Relaxed structures: LuYOsAg

In LuYOsAg, every Ag atom was replaced by Mg, Cu, Zn or Au. Each began in the structure of LuYOsAg, and the atoms and the lattice relaxed within its symmetry.

LuYOsCu (F-43m), held on the lattice of LuYOsAg, relaxed in PBEsol (VASP):
{"group": "F-43m", "cell": {"a": 6.826}, "sites": [["Cu", "4b", 0, 0, 0.5], ["Lu", "4d", 0.25, 0.25, 0.75], ["Os", "4a", 0, 0, 0], ["Y", "4c", 0.25, 0.25, 0.25]]}
